Relaxed structures: Sr2Cu3InSn4

In Sr2Cu3InSn4, one Sr atom in 6 was replaced by Ca, Y or La. All runs used one cell of 30 atoms, in which the atoms and the lattice relaxed.

Sr2Cu3InSn4 (C222), relaxed in r2SCAN:
{"group": "C222", "cell": {"a": 6.353, "b": 6.357, "c": 11.636}, "sites": [["Cu", "2a", 0, 0, 0], ["Cu", "4k", 0.25, 0.25, 0.37], ["In", "2b", 0, 0.5, 0], ["Sn", "2c", 0, 0.5, 0.5], ["Sn", "2d", 0, 0, 0.5], ["Sn", "4k", 0.25, 0.25, 0.148], ["Sr", "4k", 0.25, 0.25, 0.7421]]}

Sr2Cu3InSn4 (C222), relaxed in PBEsol:
{"group": "C222", "cell": {"a": 6.299, "b": 6.303, "c": 11.513}, "sites": [["Cu", "2a", 0, 0, 0], ["Cu", "4k", 0.25, 0.25, 0.3702], ["In", "2b", 0, 0.5, 0], ["Sn", "2c", 0, 0.5, 0.5], ["Sn", "2d", 0, 0, 0.5], ["Sn", "4k", 0.25, 0.25, 0.1486], ["Sr", "4k", 0.25, 0.25, 0.7425]]}

Sr2Cu3InSn4 (C222), relaxed in HSE06:
{"group": "C222", "cell": {"a": 6.331, "b": 6.333, "c": 11.856}, "sites": [["Cu", "2a", 0, 0, 0], ["Cu", "4k", 0.25, 0.25, 0.3665], ["In", "2b", 0, 0.5, 0], ["Sn", "2c", 0, 0.5, 0.5], ["Sn", "2d", 0, 0, 0.5], ["Sn", "4k", 0.25, 0.25, 0.147], ["Sr", "4k", 0.25, 0.25, 0.7419]]}

Ca substituting for Sr in Sr2Cu3InSn4 (C222), 1 in 6, relaxed in r2SCAN:
30
Lattice="4.4727 4.4702 0 -8.9347 4.4595 0 0 0 11.6739" pbc="T T T"
In -2.231 2.206 0.002
In 2.235 2.26 0.002
Cu -4.466 4.463 0.008
Cu 0.032 4.465 0.003
Cu 4.444 4.472 0.003
In -2.229 6.698 0.017
Sn -2.185 4.436 1.73
Sn -6.746 4.49 1.73
Sn 2.238 4.468 1.763
Sr -4.469 2.244 3.005
Ca 0.002 2.233 3.046
Sr -4.462 6.682 3.005
Cu -2.211 4.446 4.302
Cu -6.72 4.48 4.302
Cu 2.238 4.468 4.316
Sn -0.003 0.006 5.829
Sn -2.225 2.229 5.829
Sn 2.229 2.238 5.829
Sn -4.466 4.463 5.822
Sn 0.007 4.46 5.829
Sn -2.229 6.698 5.822
Cu -4.471 2.233 7.36
Cu 0.002 2.233 7.369
Cu -4.46 6.693 7.36
Sr -6.7 4.46 8.652
Sr -2.231 4.466 8.652
Sr 2.238 4.468 8.655
Sn -4.471 2.236 9.948
Sn 0.002 2.233 9.947
Sn -4.46 6.69 9.948

Ca substituting for Sr in Sr2Cu3InSn4 (C222), 1 in 6, relaxed in PBEsol:
30
Lattice="4.434 4.4308 0 -8.8603 4.4232 0 0 0 11.5615" pbc="T T T"
In -2.217 2.188 0
In 2.219 2.24 0
Cu -4.429 4.426 0.013
Cu 0.03 4.429 0.001
Cu 4.407 4.43 0.001
In -2.212 6.641 0.017
Sn -2.168 4.399 1.72
Sn -6.69 4.452 1.72
Sn 2.218 4.43 1.751
Sr -4.432 2.226 2.969
Ca 0.001 2.214 3.007
Sr -4.426 6.626 2.969
Cu -6.662 4.441 4.262
Cu -2.196 4.41 4.262
Cu 2.218 4.43 4.275
Sn -0.003 0.006 5.773
Sn -2.208 2.21 5.776
Sn 2.21 2.218 5.776
Sn -4.429 4.426 5.765
Sn 0.006 4.422 5.773
Sn -2.212 6.641 5.765
Cu -4.434 2.215 7.288
Cu 0.001 2.214 7.3
Cu -4.424 6.636 7.288
Sr -6.646 4.424 8.574
Sr -2.212 4.428 8.574
Sr 2.218 4.43 8.58
Sn -4.436 2.22 9.844
Sn 0.001 2.214 9.847
Sn -4.421 6.631 9.844

Ca substituting for Sr in Sr2Cu3InSn4 (C222), 1 in 6, relaxed in HSE06:
30
Lattice="4.4657 4.463 0 -8.9223 4.454 0 0 0 11.8543" pbc="T T T"
In -2.231 2.217 0.001
In 2.234 2.243 0.001
Cu -4.46 4.457 0.013
In -2.227 6.688 0.018
Sn -2.184 4.434 1.752
Sn -6.736 4.48 1.752
Sn 2.234 4.462 1.763
Sr -4.46 2.239 3.052
Ca 0.002 2.23 3.097
Sr -4.459 6.675 3.052
Cu -2.206 4.439 4.34
Cu -6.713 4.475 4.34
Cu 2.234 4.462 4.338
Sn -0.006 0.005 5.92
Sn -2.223 2.224 5.92
Sn 2.227 2.236 5.92
Sn -4.46 4.457 5.912
Sn 0.009 4.455 5.92
Sn -2.227 6.688 5.912
Cu -4.465 2.232 7.508
Cu 0.002 2.23 7.516
Cu -4.454 6.682 7.508
Sr -6.692 4.454 8.783
Sr -2.228 4.46 8.783
Sr 2.234 4.462 8.794
Sn -4.467 2.234 10.114
Sn 0.002 2.23 10.114
Sn -4.452 6.68 10.114
Cu 0.02 4.46 11.851
Cu 4.449 4.463 11.851

Y substituting for Sr in Sr2Cu3InSn4 (C222), 1 in 6, relaxed in r2SCAN:
30
Lattice="4.4737 4.4654 0 -8.9354 4.4534 0 0 0 11.6145" pbc="T T T"
Cu 0.055 4.446 0.015
Cu 4.422 4.481 0.015
In -2.229 6.69 0.03
Sn -2.155 4.407 1.728
Sn -6.776 4.508 1.728
Sn 2.239 4.463 1.777
Sr -4.482 2.259 2.983
Sr -4.449 6.656 2.983
Y 0.002 2.231 3.077
Cu -2.185 4.413 4.275
Cu -6.746 4.502 4.275
Cu 2.239 4.463 4.292
Sn -0.008 0.016 5.793
Sn -2.216 2.22 5.797
Sn 2.22 2.242 5.797
Sn 0.012 4.445 5.793
Sn -4.466 4.457 5.777
Sn -2.229 6.69 5.776
Cu -4.477 2.233 7.308
Cu 0.002 2.231 7.336
Cu -4.454 6.682 7.308
Sr -6.697 4.456 8.6
Sr -2.235 4.459 8.6
Sr 2.239 4.463 8.617
Sn 0.002 2.231 9.904
Sn -4.45 6.684 9.897
Sn -0.008 6.696 9.897
In -2.241 2.192 11.612
In 2.245 2.27 11.612
Cu -4.466 4.457 11.612

Y substituting for Sr in Sr2Cu3InSn4 (C222), 1 in 6, relaxed in PBEsol:
30
Lattice="4.4308 4.4231 0 -8.8538 4.4153 0 0 0 11.5164" pbc="T T T"
Cu -4.426 4.418 0.012
Cu 0.049 4.399 0.021
Cu 4.384 4.444 0.021
In -2.21 6.63 0.03
Sn -2.144 4.369 1.718
Sn -6.708 4.467 1.718
Sn 2.217 4.422 1.77
Sr -4.439 2.235 2.954
Y 0.001 2.21 3.03
Sr -4.412 6.601 2.954
Cu -2.17 4.377 4.239
Cu -6.681 4.459 4.239
Cu 2.217 4.422 4.259
Sn -0.007 0.016 5.743
Sn -2.197 2.201 5.747
Sn 2.199 2.219 5.747
Sn -4.426 4.418 5.728
Sn 0.009 4.405 5.743
Sn -2.21 6.63 5.728
Cu -4.435 2.213 7.249
Cu -4.416 6.623 7.249
Cu 0.001 2.21 7.273
Sr -6.636 4.417 8.529
Sr -2.215 4.419 8.529
Sr 2.217 4.422 8.545
Sn 0.001 2.21 9.81
Sn -4.412 6.623 9.808
Sn -0.009 6.636 9.808
In -2.217 2.17 11.514
In 2.219 2.251 11.514

Y substituting for Sr in Sr2Cu3InSn4 (C222), 1 in 6, relaxed in HSE06:
30
Lattice="4.4725 4.4594 0 -8.9334 4.4478 0 0 0 11.7661" pbc="T T T"
Cu 0.047 4.44 0.017
Cu -4.465 4.452 0.013
Cu 4.429 4.475 0.017
In -2.228 6.681 0.033
Sn -2.161 4.398 1.745
Sn -6.769 4.505 1.745
Sn 2.238 4.457 1.793
Sr -4.484 2.253 3.018
Sr -4.446 6.651 3.018
Y 0.002 2.228 3.094
Cu -2.184 4.405 4.304
Cu -6.745 4.498 4.304
Cu 2.238 4.457 4.32
Sn -0.008 0.018 5.863
Sn -2.215 2.216 5.868
Sn 2.219 2.239 5.868
Sn 0.012 4.437 5.863
Sn -4.465 4.452 5.852
Sn -2.228 6.681 5.853
Cu -4.477 2.23 7.438
Cu -4.452 6.673 7.438
Cu 0.002 2.228 7.458
Sr -6.694 4.448 8.711
Sr -2.235 4.455 8.711
Sr 2.238 4.457 8.731
Sn -4.48 2.23 10.043
Sn 0.002 2.228 10.04
Sn -4.45 6.673 10.043
In -2.236 2.19 11.763
In 2.24 2.266 11.763

La substituting for Sr in Sr2Cu3InSn4 (C222), 1 in 6, relaxed in r2SCAN:
30
Lattice="4.4919 4.492 0 -8.9825 4.4907 0 0 0 11.5895" pbc="T T T"
Cu -0.016 0.022 0.019
In -2.24 2.237 0
In 2.241 2.254 0
Cu 0.016 4.47 0.019
In -2.245 6.737 0.005
Sn -6.756 4.505 1.721
Sn -2.226 4.478 1.721
Sn 2.246 4.492 1.738
La 0 2.246 3.006
Sr -4.503 2.261 2.988
Sr -4.479 6.721 2.988
Cu -6.751 4.504 4.283
Cu -2.231 4.478 4.283
Cu 2.246 4.492 4.286
Sn -0.002 0.008 5.787
Sn -2.237 2.243 5.786
Sn 2.238 2.248 5.786
Sn -4.491 4.491 5.788
Sn 0.002 4.484 5.787
Sn -2.245 6.737 5.79
Cu 0 2.246 7.293
Cu -4.493 6.739 7.292
Cu 0.003 6.735 7.292
Sr -6.731 4.489 8.596
Sr -2.251 4.494 8.596
Sr 2.246 4.492 8.6
Sn 0 2.246 9.868
Sn -4.491 6.744 9.88
Sn 0.001 6.731 9.88
Cu -4.491 4.491 11.584

La substituting for Sr in Sr2Cu3InSn4 (C222), 1 in 6, relaxed in PBEsol:
30
Lattice="4.447 4.4513 0 -8.8967 4.454 0 0 0 11.478" pbc="T T T"
Cu -0.012 0.031 0.023
In -2.21 2.22 0.004
In 2.209 2.232 0.004
Cu 0.011 4.421 0.023
Cu -4.449 4.453 0
In -2.225 6.679 0.006
Sn -2.209 4.441 1.713
Sn -6.689 4.465 1.713
Sn 2.223 4.452 1.726
Sr -4.457 2.239 2.954
La 0 2.226 2.971
Sr -4.441 6.667 2.954
Cu -2.211 4.441 4.244
Cu -6.686 4.465 4.244
Cu 2.223 4.452 4.243
Sn -0.002 0.007 5.729
Sn -2.216 2.224 5.724
Sn 2.215 2.228 5.724
Sn 0.001 4.445 5.729
Sn -4.449 4.453 5.735
Sn -2.225 6.679 5.736
Cu 0 2.226 7.217
Cu -4.455 6.684 7.224
Cu 0.005 6.674 7.224
Sr -6.667 4.45 8.517
Sr -2.231 4.456 8.517
Sr 2.223 4.452 8.517
Sn 0 2.226 9.758
Sn -4.454 6.688 9.782
Sn 0.003 6.669 9.782

La substituting for Sr in Sr2Cu3InSn4 (C222), 1 in 6, relaxed in HSE06:
30
Lattice="4.4899 4.4846 0 -8.9744 4.4793 0 0 0 11.7462" pbc="T T T"
Cu -0.014 0.017 0.024
In -2.241 2.236 0.001
In 2.243 2.246 0.001
Cu -4.486 4.481 0.003
Cu 0.016 4.466 0.024
In -2.241 6.723 0.008
Sn -6.75 4.494 1.741
Sn -2.222 4.468 1.741
Sn 2.246 4.484 1.752
La 0.001 2.241 3.017
Sr -4.499 2.256 3.02
Sr -4.474 6.706 3.02
Cu -6.743 4.493 4.314
Cu -2.229 4.47 4.314
Cu 2.246 4.484 4.311
Sn -0.003 0.014 5.857
Sn -2.23 2.237 5.857
Sn 2.232 2.246 5.857
Sn -4.486 4.481 5.868
Sn 0.005 4.469 5.857
Sn -2.241 6.723 5.872
Cu 0.001 2.241 7.431
Cu -4.49 6.728 7.424
Cu 0.007 6.719 7.424
Sr -6.725 4.479 8.711
Sr -2.248 4.483 8.711
Sr 2.246 4.484 8.72
Sn 0.001 2.241 10.02
Sn -4.485 6.731 10.027
Sn 0.002 6.716 10.027
